Ti6Fe4AlIn (I4/mmm)

This crystal was derived from Ti3Fe2Al (P4/mmm) by replacing 50% of the Al by In in an ordered pattern.

How was it computed?
r2SCAN: meta-GGA DFT (VASP), gave the structure
PBEsol: plane-wave DFT (VASP), relaxed for itself
SevenNet-0: machine-learned potential, relaxed for itself

Computing times, on virtual CPUs of a shared Intel Xeon server
Method | k-points | One run
r2SCAN (VASP) | 8×8×8 | not given
PBEsol (VASP) | 8×8×8 | not given
SevenNet-0 | n/a | under 1 s on 1 CPU
PBEsol+DMFT (w2dynamics) | 8×8×8 | 12 min on 16 CPUs
One run is the wall time to compute the 12-atom cell from scratch, at fixed geometry with those k-points, plus any analysis of its bands, orbitals and charges, which differs between methods. DMFT's k-points and times are for primitive cells, which can have fewer atoms, and one run covers its bands and all the iterations of its loop.

The properties listed below are for a state with no moment on Fe. The density of states is a broadened average over interpolated bands, and can be 20% or more from the value at the Fermi level itself.

Where are the atoms?
The crystal is tetragonal (I4/mmm). Its primitive cell in fractional coordinates:
a, b, c = 4.098, 4.098, 10.714 Å; α, β, γ = 101.03°, 101.03°, 90°
In 0.25 0.75 0.5
Al 0.75 0.25 0.5
Ti 0 0 0
Ti 0.5 0.5 0
Ti 0.1447 0.1447 0.2894
Ti 0.6447 0.6447 0.2894
Ti 0.3553 0.3553 0.7106
Ti 0.8553 0.8553 0.7106
Fe 0.0719 0.5719 0.1439
Fe 0.5723 0.0723 0.1447
Fe 0.4281 0.9281 0.8561
Fe 0.9277 0.4277 0.8553

What does the calculation predict?
Method | Formation energy (eV/atom) | Volume per atom (Å³) | Bulk modulus (GPa) | Density of states within 0.4 eV of E_F (states/eV per atom)
r2SCAN | −0.206 | 14.44 | n/a | 0.61
PBEsol | −0.374 | 14.09 | n/a | 0.71
SevenNet-0 | −0.407 | 14.85 | 116 | n/a

It has no band gap in r2SCAN, and the states at the Fermi level are mainly Ti d and Fe d. Dynamical mean-field theory (PBEsol+DMFT in w2dynamics; U = 6.6 eV and J = 0.82 eV on Fe d; U = 3.7 eV and J = 0.57 eV on Ti d) describes the paramagnet at 600 K. Such results depend on U and J. The paramagnet is a Fermi liquid. It has a mass enhancement of 1.2 and no large unscreened d moment.

What is known of its stability?
At 0 K, SevenNet-0 finds no imaginary vibration in a supercell of 48 atoms. Its r2SCAN energy of mixing from Ti3Fe2Al and Ti3Fe2In in the P4/mmm structure is +12 meV/atom.